Relaxed structures: Sr2MgIr4Sn3

The amount of Al in Sr2MgIr4Sn3 was varied, by putting it in place of one Sn atom (5-fold site) in cells of 40 and 20 atoms. In each cell the atoms and the lattice relaxed.

Sr2MgIr4Sn3 (P-4m2), relaxed in PBEsol (VASP):
{"group": "P-4m2", "cell": {"a": 4.373, "c": 11.192}, "sites": [["Ir", "1c", 0.5, 0.5, 0.5], ["Ir", "1d", 0, 0, 0.5], ["Ir", "2g", 0, 0.5, 0.864], ["Mg", "1a", 0, 0, 0], ["Sn", "1b", 0.5, 0.5, 0], ["Sn", "2g", 0, 0.5, 0.629], ["Sr", "2g", 0, 0.5, 0.2521]]}

Al substituting for Sn (5-fold site) in Sr2MgIr4Sn3 (P-4m2), 8.33% Al, relaxed in r2SCAN (VASP):
40
Lattice="0 8.8503 0 -8.8546 0 0 4.4273 4.4252 11.041" pbc="T T T"
Sn -6.62 2.213 0.019
Sn -2.234 2.213 0.019
Mg 0 4.45 0.004
Mg 0 8.825 0.004
Ir -6.626 4.451 1.484
Ir -2.228 4.451 1.484
Ir -6.626 8.825 1.484
Ir -2.228 8.825 1.484
Sr -4.427 2.213 2.832
Sr 0 2.213 2.783
Sr -4.427 6.638 2.792
Sr 0 6.638 2.824
Sn -6.649 4.417 4.128
Sn -2.205 4.417 4.128
Sn -6.649 8.858 4.128
Sn -2.205 8.858 4.128
Ir -4.427 4.475 5.531
Ir -6.593 6.638 5.535
Ir -2.261 6.638 5.535
Ir -4.427 8.8 5.531
Ir 0 4.321 5.577
Ir 0 8.955 5.577
Ir -2.107 11.063 5.575
Ir 2.107 11.063 5.575
Sn 0 6.638 6.873
Sn -4.427 11.063 6.864
Al 0 11.063 6.888
Sn -4.427 6.638 7.021
Sr -2.18 4.397 8.225
Sr 2.18 4.397 8.225
Sr -2.18 8.879 8.225
Sr 2.18 8.879 8.225
Ir 0 11.063 9.43
Ir 0 6.638 9.532
Ir -4.427 11.063 9.512
Ir -4.427 6.638 9.629
Mg 0 4.413 11.012
Mg 0 8.863 11.012
Sn -2.207 11.063 10.993
Sn 2.207 11.063 10.993

Al substituting for Sn (5-fold site) in Sr2MgIr4Sn3 (P-4m2), 8.33% Al, relaxed in PBEsol (VASP):
40
Lattice="0 8.7608 0 -8.766 0 0 4.383 4.3804 11.0579" pbc="T T T"
Sn -6.549 2.19 0.02
Sn -2.217 2.19 0.02
Mg 0 4.409 0.005
Mg 0 8.732 0.005
Ir -6.559 4.407 1.499
Ir -2.207 4.407 1.499
Ir -6.559 8.734 1.499
Ir -2.207 8.734 1.499
Sr -4.383 2.19 2.835
Sr 0 2.19 2.77
Sr -4.383 6.571 2.784
Sr 0 6.571 2.829
Sn -6.584 4.372 4.123
Sn -2.182 4.372 4.123
Sn -6.584 8.769 4.123
Sn -2.182 8.769 4.123
Ir -4.383 4.44 5.539
Ir -6.518 6.571 5.544
Ir -2.248 6.571 5.544
Ir -4.383 8.701 5.539
Ir 0 4.272 5.585
Ir 0 8.869 5.585
Ir -2.081 10.951 5.583
Ir 2.081 10.951 5.583
Sn 0 6.571 6.884
Sn -4.383 10.951 6.873
Al 0 10.951 6.931
Sn -4.383 6.571 7.056
Sr -2.158 4.352 8.242
Sr 2.158 4.352 8.242
Sr -2.158 8.789 8.242
Sr 2.158 8.789 8.242
Ir 0 10.951 9.446
Ir 0 6.571 9.527
Ir -4.383 10.951 9.506
Ir -4.383 6.571 9.642
Mg 0 4.37 11.028
Mg 0 8.771 11.028
Sn -2.188 10.951 11.008
Sn 2.188 10.951 11.008

Al substituting for Sn (5-fold site) in Sr2MgIr4Sn3 (P-4m2), 16.7% Al, relaxed in r2SCAN (VASP):
20
Lattice="-4.4151 4.4178 0 -4.4151 -4.4178 0 4.4151 0 10.9773" pbc="T T T"
Ir -6.623 0 1.477
Ir -2.208 0 1.477
Sr -4.415 -2.209 2.755
Sr -4.415 2.209 2.833
Sn -6.623 0 4.122
Sn -2.208 0 4.122
Ir -2.338 -2.209 5.558
Ir -4.415 -0.131 5.558
Ir 0 0.131 5.558
Ir -2.077 2.209 5.558
Sn 0 -2.209 6.799
Al 0 2.209 6.907
Sr -2.208 0 8.172
Sr 2.208 0 8.172
Ir 0 2.209 9.408
Ir 0 -2.209 9.457
Sn -2.216 -2.209 10.947
Sn -2.199 2.209 10.947
Mg -4.415 -0.008 10.952
Mg 0 0.008 10.952

Al substituting for Sn (5-fold site) in Sr2MgIr4Sn3 (P-4m2), 16.7% Al, relaxed in PBEsol (VASP):
20
Lattice="-4.3712 4.3711 0 -4.3712 -4.3711 0 4.3712 0 10.9995" pbc="T T T"
Ir -6.557 0 1.491
Ir -2.186 0 1.491
Sr -4.371 -2.186 2.753
Sr -4.371 2.186 2.832
Sn -6.557 0 4.117
Sn -2.186 0 4.117
Ir -2.318 -2.186 5.567
Ir -4.371 -0.134 5.567
Ir 0 0.134 5.567
Ir -2.053 2.186 5.567
Sn 0 -2.186 6.817
Al 0 2.186 6.95
Sr -2.186 0 8.193
Sr 2.186 0 8.193
Ir 0 2.186 9.428
Ir 0 -2.186 9.459
Sn -2.191 -2.186 10.969
Mg -4.371 -0.006 10.974
Mg 0 0.006 10.974
Sn -2.18 2.186 10.969
